Relaxed structures: YSc6InN8

One point defect at a time was put into YSc6InN8: N vacancy (site 8 of 8); In-on-Sc antisite (site 3 of 6); Sc vacancy (site 5 of 6). The perfect cell has 48 atoms. Its lattice was held, and the atoms relaxed.

A neutral N vacancy (site 8 of 8) in YSc6InN8 (R3m), 48-atom cell, relaxed in r2SCAN:
47
Lattice="-4.8551 -2.8031 0 -4.8551 2.8031 0 1.6184 -0.9344 -21.0446" pbc="T T T"
Sc -1.619 -1.023 -20.955
Sc -4.779 -0.89 -20.955
Sc 1.541 -0.89 -20.955
N -6.473 -0.005 -19.769
N -3.232 0.002 -19.769
N -0.004 0.002 -19.769
Sc -3.237 -1.868 -18.383
Sc -4.856 0.935 -18.383
Sc -1.619 0.935 -18.429
N -4.853 -0.933 -17.174
N -1.618 -0.937 -17.174
N -3.239 1.87 -17.174
Sc -6.474 -0.003 -15.845
Sc -3.234 0.002 -15.845
Sc -0.003 0.002 -15.845
N -3.237 -1.869 -14.584
N -4.855 0.934 -14.584
N -1.618 0.934 -14.587
Sc -4.854 -0.934 -13.293
Sc -1.618 -0.936 -13.293
Sc -3.237 1.869 -13.293
N -6.474 0 -11.998
N -3.237 0 -11.998
N 0 0 -11.998
Y -3.236 -1.869 -10.569
Y -4.855 0.934 -10.569
Y -1.618 0.934 -10.569
N -4.855 -0.934 -9.064
N -1.618 -0.935 -9.064
N -3.237 1.869 -9.064
Sc -6.475 -0.001 -7.826
Sc -3.237 0.002 -7.826
Sc 0.002 -0.001 -7.826
N -3.236 -1.87 -6.518
N -4.854 0.935 -6.518
N -1.619 0.935 -6.518
In -4.855 -0.934 -5.228
In -1.618 -0.934 -5.228
In -3.237 1.869 -5.193
N -6.487 -0.007 -3.781
N -3.237 0.015 -3.781
N 0.013 -0.007 -3.781
Sc -3.237 -1.771 -2.611
Sc -4.94 0.885 -2.611
Sc -1.534 0.885 -2.611
N -4.855 -0.934 -1.283
N -1.618 -0.934 -1.283

A neutral N vacancy (site 8 of 8) in YSc6InN8 (R3m), 48-atom cell, relaxed in PBEsol:
47
Lattice="-4.8253 -2.7859 0 -4.8253 2.7859 0 1.6084 -0.9286 -20.8971" pbc="T T T"
Sc -1.609 -1.018 -20.804
Sc -4.748 -0.883 -20.804
Sc 1.53 -0.883 -20.804
N -6.434 -0.004 -19.626
N -3.213 0.002 -19.626
N -0.004 0.002 -19.626
Sc -3.217 -1.857 -18.253
Sc -4.826 0.929 -18.253
Sc -1.609 0.929 -18.296
N -4.824 -0.928 -17.053
N -1.608 -0.93 -17.053
N -3.218 1.858 -17.053
Sc -6.434 -0.002 -15.735
Sc -3.215 0.001 -15.735
Sc -0.003 0.001 -15.734
N -3.217 -1.857 -14.485
N -4.825 0.929 -14.485
N -1.608 0.929 -14.487
Sc -4.824 -0.928 -13.203
Sc -1.608 -0.93 -13.203
Sc -3.218 1.858 -13.203
N -6.434 0 -11.921
N -3.217 0 -11.921
N 0 0 -11.921
Y -3.217 -1.857 -10.499
Y -4.825 0.928 -10.499
Y -1.608 0.928 -10.5
N -4.825 -0.929 -9.004
N -1.608 -0.929 -9.004
N -3.217 1.857 -9.004
Sc -6.435 -0.001 -7.775
Sc -3.217 0.002 -7.775
Sc 0.002 -0.001 -7.775
N -3.216 -1.858 -6.483
N -4.824 0.929 -6.483
N -1.609 0.929 -6.483
In -4.825 -0.929 -5.189
In -1.608 -0.929 -5.189
In -3.217 1.857 -5.156
N -6.449 -0.008 -3.74
N -3.217 0.017 -3.74
N 0.015 -0.008 -3.74
Sc -3.217 -1.758 -2.587
Sc -4.911 0.879 -2.587
Sc -1.522 0.879 -2.587
N -4.825 -0.929 -1.268
N -1.608 -0.929 -1.268

A neutral In-on-Sc antisite (site 3 of 6) in YSc6InN8 (R3m), 48-atom cell, relaxed in r2SCAN:
48
Lattice="-4.8551 -2.8031 0 -4.8551 2.8031 0 1.6184 -0.9344 -21.0446" pbc="T T T"
Sc -3.237 -3.735 -21.035
Sc -4.857 -0.936 -21.035
Sc -1.616 -0.936 -21.035
N -6.473 0 -19.756
N 0 0 -19.756
N -3.237 0 -19.733
Sc -6.471 -1.867 -18.459
Sc -3.237 -1.871 -18.459
Sc -4.857 0.936 -18.459
N -4.904 -0.963 -17.19
N -1.569 -0.963 -17.19
N -8.092 -0.877 -17.19
Sc -6.473 0 -15.868
In -3.237 0 -15.866
Sc 0 0 -15.868
N -3.237 -1.926 -14.545
N -6.424 -1.84 -14.545
N -4.905 0.963 -14.545
Sc -8.092 -0.931 -13.278
Sc -4.858 -0.936 -13.278
Sc -1.616 -0.936 -13.278
N -6.473 0 -11.979
N -3.237 0 -12.001
N 0 0 -11.979
Y -3.237 -1.869 -10.532
Y -4.855 0.934 -10.532
Y -1.618 0.934 -10.532
N -4.855 -0.934 -9.076
N -1.619 -0.934 -9.076
N -3.237 1.869 -9.076
Sc -6.473 0 -7.782
Sc -3.237 0 -7.782
Sc 0 0 -7.782
N -3.237 -1.869 -6.541
N -4.855 0.934 -6.541
N -1.618 0.934 -6.541
In -4.855 -0.934 -5.177
In -1.618 -0.934 -5.177
In -3.237 1.869 -5.177
N -6.474 0 -3.812
N -3.236 0 -3.812
N 0 0 -3.812
Sc -3.237 -1.869 -2.571
Sc -4.855 0.934 -2.568
Sc -1.618 0.934 -2.571
N -4.855 -0.933 -1.278
N -1.617 -0.935 -1.278
N -3.238 1.868 -1.278

A neutral In-on-Sc antisite (site 3 of 6) in YSc6InN8 (R3m), 48-atom cell, relaxed in PBEsol:
48
Lattice="-4.8253 -2.7859 0 -4.8253 2.7859 0 1.6084 -0.9286 -20.8971" pbc="T T T"
Sc -3.217 -3.711 -20.886
Sc -4.828 -0.93 -20.886
Sc -1.606 -0.93 -20.885
N -6.434 0 -19.618
N -3.217 0 -19.592
N 0 0 -19.618
Sc -6.432 -1.856 -18.33
Sc -3.217 -1.859 -18.33
Sc -4.827 0.93 -18.33
N -4.881 -0.961 -17.074
N -1.552 -0.961 -17.074
N -8.042 -0.864 -17.074
Sc -6.434 0 -15.758
In -3.217 0 -15.756
Sc 0 0 -15.758
N -3.217 -1.922 -14.44
N -6.377 -1.825 -14.44
N -4.882 0.961 -14.44
Sc -8.042 -0.926 -13.187
Sc -4.828 -0.93 -13.187
Sc -1.606 -0.93 -13.187
N -6.434 0 -11.897
N -3.217 0 -11.923
N 0 0 -11.897
Y -3.217 -1.857 -10.46
Y -4.825 0.929 -10.46
Y -1.608 0.929 -10.46
N -4.825 -0.929 -9.014
N -1.609 -0.929 -9.014
N -3.217 1.857 -9.014
Sc -6.434 0 -7.73
Sc -3.217 0 -7.731
Sc 0 0 -7.73
N -3.217 -1.857 -6.505
N -4.825 0.929 -6.505
N -1.608 0.929 -6.505
In -4.825 -0.928 -5.14
In -1.608 -0.929 -5.14
In -3.217 1.857 -5.14
N -6.434 0 -3.773
N -3.217 0 -3.773
N 0 0 -3.773
Sc -3.217 -1.857 -2.548
Sc -4.825 0.929 -2.545
Sc -1.608 0.929 -2.548
N -4.825 -0.927 -1.265
N -1.607 -0.929 -1.265
N -3.218 1.857 -1.265

A neutral Sc vacancy (site 5 of 6) in YSc6InN8 (R3m), 48-atom cell, spin-polarized, relaxed in r2SCAN:
47
Lattice="-4.8551 -2.8031 0 -4.8551 2.8031 0 1.6184 -0.9344 -21.0446" pbc="T T T"
Sc -4.855 -0.935 -21.023
Sc -1.618 -0.935 -21.03
Sc -3.237 1.869 -21.023
N -4.854 -2.803 -19.73
N -6.473 -0.001 -19.73
N -3.238 0 -19.73
Sc -3.236 -1.868 -18.442
Sc -4.855 0.934 -18.442
Sc -1.619 0.934 -18.442
N -4.855 -0.935 -17.164
N -1.618 -0.935 -17.164
N -3.237 1.869 -17.164
Sc -6.473 0 -15.86
Sc -3.237 0 -15.853
Sc 0 0 -15.86
N -6.473 -1.868 -14.602
N -3.237 -1.87 -14.602
N -4.856 0.935 -14.602
Sc -8.092 -0.921 -13.27
Sc -4.867 -0.941 -13.27
Sc -1.607 -0.941 -13.27
N -3.237 0 -12.051
N -6.473 0 -12.036
N 0 0 -12.036
Y -3.237 -1.823 -10.491
Y -4.816 0.912 -10.491
Y -1.658 0.912 -10.491
N -4.989 -1.012 -9.165
N -1.484 -1.012 -9.165
N -8.092 -0.779 -9.165
Sc -6.474 0.001 -7.844
Sc -0.001 0 -7.844
N -3.237 -1.995 -6.457
N -6.365 -1.806 -6.457
N -4.964 0.997 -6.458
In -4.811 -0.909 -5.206
In -1.663 -0.909 -5.206
In -3.237 1.818 -5.206
N -6.473 0 -3.759
N -3.236 0 -3.824
N 0 0 -3.759
Sc -6.458 -1.86 -2.568
Sc -3.237 -1.886 -2.568
Sc -4.87 0.943 -2.569
N -4.852 -0.933 -1.253
N -1.621 -0.933 -1.252
N -3.237 1.866 -1.253

A neutral Sc vacancy (site 5 of 6) in YSc6InN8 (R3m), 48-atom cell, spin-polarized, relaxed in PBEsol (doubtful):
47
Lattice="-4.8253 -2.7859 0 -4.8253 2.7859 0 1.6084 -0.9286 -20.8971" pbc="T T T"
Sc -4.825 -0.929 -20.876
Sc -1.608 -0.929 -20.882
Sc -3.217 1.857 -20.876
N -4.825 -2.785 -19.587
N -6.434 0 -19.587
N -3.218 0.001 -19.586
Sc -3.217 -1.857 -18.313
Sc -4.825 0.929 -18.313
Sc -1.609 0.928 -18.313
N -4.826 -0.929 -17.041
N -1.608 -0.929 -17.042
N -3.217 1.858 -17.041
Sc -6.434 0 -15.751
Sc 0 0 -15.751
Sc -3.217 0 -15.745
N -6.433 -1.857 -14.499
N -3.217 -1.858 -14.499
N -4.826 0.929 -14.499
Sc -8.042 -0.916 -13.181
Sc -4.836 -0.935 -13.181
Sc -1.597 -0.935 -13.181
N -6.433 0 -11.954
N -3.217 0 -11.973
N 0 0 -11.954
Y -3.217 -1.812 -10.419
Y -4.786 0.906 -10.418
Y -1.648 0.906 -10.419
N -4.957 -1.005 -9.1
N -1.476 -1.005 -9.101
N -8.042 -0.776 -9.1
Sc -6.434 0 -7.775
Sc 0 0 -7.775
N -3.216 -1.978 -6.428
N -6.329 -1.798 -6.428
N -4.929 0.989 -6.428
In -4.781 -0.904 -5.186
In -1.652 -0.904 -5.186
In -3.216 1.807 -5.186
N -3.217 0 -3.779
N -6.434 0 -3.71
N 0 0 -3.71
Sc -6.422 -1.851 -2.554
Sc -3.217 -1.871 -2.554
Sc -4.837 0.935 -2.554
N -4.824 -0.927 -1.234
N -1.611 -0.927 -1.234
N -3.217 1.855 -1.234
